Relaxed structures: SiTe

Sheets with different numbers of (001) layers were taken from layered SiTe, stacked as in the bulk. Each sheet stands free in vacuum, and its atoms and in-plane lattice relaxed.

A sheet of SiTe (C2), 1 layer, unstable to distortion according to a learned potential, relaxed in HSE06+D3 (VASP):
4
Lattice="4.0829 0 0 -2.0415 4.3256 0 0 0 17.0212" pbc="T T F"
Te 0.001 1.237 6.538
Si -0.237 2.789 8.511
Si 1.805 4.011 8.511
Te 0.001 1.237 10.483

A sheet of SiTe (C2), 1 layer, unstable to distortion according to a learned potential, relaxed in rVV10 (our DFT code):
4
Lattice="4.1485 0 0 -2.0743 4.3222 0 0 0 17.0212" pbc="T T F"
Te -0.002 1.236 6.487
Si -0.237 2.797 8.511
Si 1.837 3.998 8.511
Te -0.002 1.236 10.534

A sheet of SiTe (C2), 1 layer, unstable to distortion according to a learned potential, relaxed in r2SCAN+D3(BJ) (our DFT code):
4
Lattice="4.1055 0 0 -2.0527 4.2506 0 0 0 17.0212" pbc="T T F"
Te 0.01 1.216 6.514
Si -0.246 2.746 8.511
Si 1.807 3.937 8.511
Te 0.01 1.216 10.507

A sheet of SiTe (C2), 2 layers, relaxed in HSE06+D3 (VASP):
8
Lattice="4.0776 0 0 -2.0388 4.3397 0 0 0 23.8894" pbc="T T F"
Te 0.001 1.246 6.449
Si -0.237 2.802 8.419
Si 1.803 4.026 8.417
Te 0.002 1.244 10.388
Te 0.002 3.722 13.501
Si 1.803 0.94 15.473
Si -0.237 2.164 15.47
Te 0.001 3.72 17.441

A sheet of SiTe (C2), 2 layers, relaxed in rVV10 (our DFT code):
8
Lattice="4.1436 0 0 -2.0718 4.3514 0 0 0 23.8894" pbc="T T F"
Te 0 1.235 6.456
Si -0.237 2.804 8.476
Si 1.836 4.011 8.471
Te -0.004 1.231 10.498
Te -0.004 3.748 13.392
Si 1.836 0.968 15.419
Si -0.237 2.175 15.413
Te 0 3.744 17.433

A sheet of SiTe (C2), 2 layers, relaxed in r2SCAN+D3(BJ) (our DFT code):
8
Lattice="4.0988 0 0 -2.0494 4.2578 0 0 0 23.8894" pbc="T T F"
Te 0.012 1.203 6.416
Si -0.247 2.733 8.412
Si 1.803 3.927 8.409
Te 0.008 1.2 10.409
Te 0.008 3.672 13.48
Si 1.803 0.945 15.48
Si -0.247 2.139 15.477
Te 0.012 3.669 17.473

A sheet of SiTe (C2), 3 layers, relaxed in HSE06+D3 (VASP):
12
Lattice="4.0748 0 0 -2.0374 4.3452 0 0 0 30.7577" pbc="T T F"
Te 0.001 1.228 6.352
Si -0.234 2.786 8.321
Si 1.804 4.013 8.319
Te 0.003 1.227 10.288
Te 0 3.73 13.411
Si 1.796 0.945 15.381
Si -0.241 2.168 15.377
Te 0 3.728 17.346
Te 2.041 1.886 20.469
Si 1.803 0.327 22.437
Si 1.804 3.446 22.439
Te 2.038 1.885 24.406

A sheet of SiTe (C2), 3 layers, relaxed in rVV10 (our DFT code):
12
Lattice="4.1412 0 0 -2.0706 4.3663 0 0 0 30.7577" pbc="T T F"
Te 0.001 1.242 6.439
Si -0.232 2.816 8.456
Si 1.84 4.027 8.451
Te -0.002 1.237 10.475
Te -0.007 3.751 13.358
Si 1.825 0.96 15.384
Si -0.246 2.168 15.373
Te -0.007 3.743 17.4
Te 2.069 1.891 20.283
Si 1.839 0.312 22.302
Si 1.84 3.468 22.307
Te 2.072 1.887 24.319

A sheet of SiTe (C2), 3 layers, relaxed in r2SCAN+D3(BJ) (our DFT code):
12
Lattice="4.0959 0 0 -2.0479 4.2617 0 0 0 30.7577" pbc="T T F"
Te 0.014 1.196 6.312
Si -0.244 2.728 8.307
Si 1.805 3.923 8.304
Te 0.011 1.194 10.303
Te 0.007 3.66 13.382
Si 1.796 0.93 15.382
Si -0.252 2.124 15.376
Te 0.007 3.655 17.376
Te 2.059 1.859 20.454
Si 1.804 0.326 22.45
Si 1.805 3.392 22.453
Te 2.062 1.857 24.446
